Relaxed structures: Ba2NbTiO6

In Ba2NbTiO6, one Ti atom in 4 was replaced by Sb or Ta. All runs used one cell of 40 atoms, in which the atoms and the lattice relaxed.

Ba2NbTiO6 (P4/mmm), relaxed in PBEsol (VASP):
{"group": "P4/mmm", "cell": {"a": 4.028, "c": 8.038}, "sites": [["Ba", "2h", 0.5, 0.5, 0.2604], ["Nb", "1a", 0, 0, 0], ["O", "2e", 0, 0.5, 0.5], ["O", "2f", 0, 0.5, 0], ["O", "2g", 0, 0, 0.2503], ["Ti", "1b", 0, 0, 0.5]]}

Sb substituting for Ti in Ba2NbTiO6 (P4/mmm), 1 in 4, relaxed in PBEsol (VASP):
40
Lattice="5.7782 -0.003 -5.7488 -5.7778 -0.0022 -5.7483 -0.0008 8.153 5.7523" pbc="T T T"
Ba 0.003 2.268 -8.602
O -4.05 0.255 -7.252
O 4.056 0.262 -7.251
O -1.378 0.295 -7.167
O 1.384 0.294 -7.167
Ti 0.003 0.291 -5.829
Ba -2.85 2.258 -5.776
Ba 2.856 2.259 -5.777
Nb 0.003 4.298 -5.751
O 0.003 2.306 -5.746
O 0.002 6.251 -5.656
O -1.457 0.294 -4.301
O 1.463 0.294 -4.302
O -1.442 4.298 -4.314
O 1.448 4.299 -4.314
O -4.325 0.278 -4.225
O 4.331 0.275 -4.227
Ti -2.867 0.299 -2.935
Ti 2.874 0.301 -2.935
Ba 0.002 2.255 -2.907
O 2.914 2.35 -2.908
O -2.909 2.351 -2.909
Nb -2.886 4.371 -2.893
Nb 2.891 4.371 -2.893
O -2.856 6.37 -2.911
O 2.862 6.371 -2.909
Ba 0.002 6.465 -2.85
O -4.331 4.352 -1.443
O -1.44 4.379 -1.443
O 1.445 4.378 -1.443
O 4.336 4.351 -1.443
Sb 0.003 0.289 0.014
Nb 0.003 4.435 -0.002
O 0.002 6.433 0.004
Ba -2.847 6.472 -0.024
Ba 2.852 6.472 -0.024
O 0 2.498 0.12
O -1.446 4.438 1.437
O 1.451 4.437 1.437
Ba 0.003 6.483 2.844

Ta substituting for Ti in Ba2NbTiO6 (P4/mmm), 1 in 4, relaxed in PBEsol (VASP):
{"group": "I4/mmm", "cell": {"a": 8.08, "c": 16.137}, "sites": [["Ba", "16m", 0.2465, 0.2465, 0.3787], ["Nb", "4d", 0, 0.5, 0.25], ["Nb", "4e", 0, 0, 0.2507], ["O", "4e", 0, 0, 0.1244], ["O", "4e", 0, 0, 0.3755], ["O", "8g", 0, 0.5, 0.1244], ["O", "8i", 0, 0.2489, 0], ["O", "8j", 0, 0.2506, 0.5], ["O", "16n", 0, 0.2498, 0.25], ["Ta", "2a", 0, 0, 0], ["Ti", "2b", 0, 0, 0.5], ["Ti", "4c", 0, 0.5, 0]]}
